Relaxed structures: Sc3Al2N5

The amount of O in Sc3Al2N5 was varied, by putting it in place of one N atom (next to 3 Al and 3 Sc) in cells of 30 and 10 atoms. In each cell the atoms and the lattice relaxed.

Sc3Al2N5 (R-3m), relaxed in LDA (SIESTA):
{"group": "R-3m", "cell": {"a": 3.03, "c": 37.036}, "sites": [["Al", "6c", 0, 0, 0.1978], ["N", "3b", 0, 0, 0.5], ["N", "6c", 0, 0, 0.1055], ["N", "6c", 0, 0, 0.2982], ["Sc", "3a", 0, 0, 0], ["Sc", "6c", 0, 0, 0.4037]]}

O substituting for N (next to 3 Al and 3 Sc) in Sc3Al2N5 (R-3m), 6.67% O, relaxed in PBE (VASP):
30
Lattice="0.3732 -2.6349 -4.6093 0.7467 -5.2699 0.0001 -12.343 -2.6453 -1.5368" pbc="T T T"
Al -6.236 -8.908 -4.678
N -2.864 -8.467 -4.614
Sc 1.105 -7.907 -4.61
N -7.629 -7.353 -4.609
Al -4.149 -6.86 -4.609
N -0.452 -6.336 -4.609
Sc -9.261 -5.806 -4.633
N -5.649 -5.267 -4.587
Sc -1.985 -4.76 -4.607
N -10.756 -4.213 -4.608
Sc -8.893 -8.401 -3.073
N -10.383 -6.845 -3.073
Al -6.593 -6.39 -3.073
N -3.236 -5.84 -3.073
Sc 0.732 -5.272 -3.073
O -8.025 -4.721 -3.073
Al -4.573 -4.232 -3.073
N -0.826 -3.701 -3.074
N -6.017 -2.671 -3.073
Sc -2.358 -2.129 -3.072
N -5.649 -5.267 -1.559
N -0.452 -6.335 -1.537
Sc -9.261 -5.806 -1.514
Sc -1.985 -4.759 -1.539
N -10.756 -4.213 -1.538
Al -6.983 -3.638 -1.468
N -3.61 -3.197 -1.532
Sc 0.369 -2.635 -1.536
N -8.375 -2.083 -1.536
Al -4.896 -1.59 -1.537

O substituting for N (next to 3 Al and 3 Sc) in Sc3Al2N5 (R-3m), 6.67% O, relaxed in LDA (SIESTA):
30
Lattice="0.3669 -2.5916 -4.5336 0.7343 -5.1829 -0.0001 -12.1338 -2.6012 -1.512" pbc="T T T"
Al -6.137 -8.769 -4.588
Sc -9.105 -5.71 -4.557
N -2.804 -8.326 -4.538
N -7.511 -7.233 -4.534
Al -4.085 -6.747 -4.534
N -0.441 -6.231 -4.533
N -5.551 -5.181 -4.514
Sc -1.951 -4.681 -4.532
N -10.575 -4.144 -4.533
Sc 0.353 -2.593 -4.534
Sc -8.743 -8.264 -3.023
N -10.208 -6.732 -3.023
Al -6.491 -6.27 -3.023
N -3.17 -5.741 -3.023
Sc 0.72 -5.185 -3.022
O -7.882 -4.642 -3.023
Al -4.486 -4.161 -3.023
N -0.808 -3.64 -3.023
N -5.913 -2.625 -3.023
Sc -2.317 -2.093 -3.022
N -0.441 -6.23 -1.511
Sc -9.105 -5.709 -1.49
N -5.551 -5.181 -1.533
Sc -1.951 -4.681 -1.512
N -10.575 -4.144 -1.514
Al -6.871 -3.586 -1.458
N -3.538 -3.143 -1.508
Sc 0.363 -2.592 -1.511
N -8.246 -2.05 -1.512
Al -4.819 -1.564 -1.511

O substituting for N (next to 3 Al and 3 Sc) in Sc3Al2N5 (R-3m), 20% O, spin-polarized, relaxed in PBE (VASP):
10
Lattice="0.3732 -2.6333 1.5355 -0.3732 2.6333 1.5355 -12.448 -2.6595 1.5355" pbc="T T T"
O -8.426 -2.09 1.536
Al -4.869 -1.585 1.536
N -1.233 -1.07 1.536
Sc -2.689 0.514 1.536
Sc -9.815 -3.182 3.071
N -6.158 -2.663 3.071
N -11.217 -1.59 3.071
Al -7.328 -1.038 3.071
N -4.078 -0.578 3.071
Sc -0.017 -0.002 3.071

O substituting for N (next to 3 Al and 3 Sc) in Sc3Al2N5 (R-3m), 20% O, spin-polarized, relaxed in LDA (SIESTA):
10
Lattice="0.3668 -2.5886 1.5095 -0.3668 2.5886 1.5095 -12.2077 -2.6102 1.5095" pbc="T T T"
O -8.267 -2.052 1.509
Al -4.785 -1.558 1.509
N -1.204 -1.051 1.509
Sc -2.643 0.506 1.509
Sc -9.616 -3.123 3.019
N -6.033 -2.615 3.019
N -11.002 -1.559 3.019
Al -7.204 -1.021 3.019
N -3.985 -0.565 3.019
Sc -0.013 -0.002 3.019
